Relaxed structures: SnSi3

In SnSi3, every Sn atom was replaced by C, Ge or Pb. Each began in the structure of SnSi3, and the atoms and the lattice relaxed within its symmetry.

PbSi3 (Fmm2), relaxed in PBEsol (Quantum ESPRESSO):
{"group": "Fmm2", "cell": {"a": 4.045, "b": 9.699, "c": 10.406}, "sites": [["Pb", "4a", 0, 0, 0.8183], ["Si", "4a", 0, 0, 0.1589], ["Si", "8c", 0, 0.1848, 0.0114]]}

GeSi3 (Fmm2), held on the lattice of SnSi3, relaxed in PBEsol (Quantum ESPRESSO):
{"group": "Fmm2", "cell": {"a": 4.018, "b": 9.605, "c": 10.157}, "sites": [["Ge", "4a", 0, 0, 0.1797], ["Si", "4a", 0, 0, 0.8249], ["Si", "8c", 0, 0.1785, 0.9977]]}
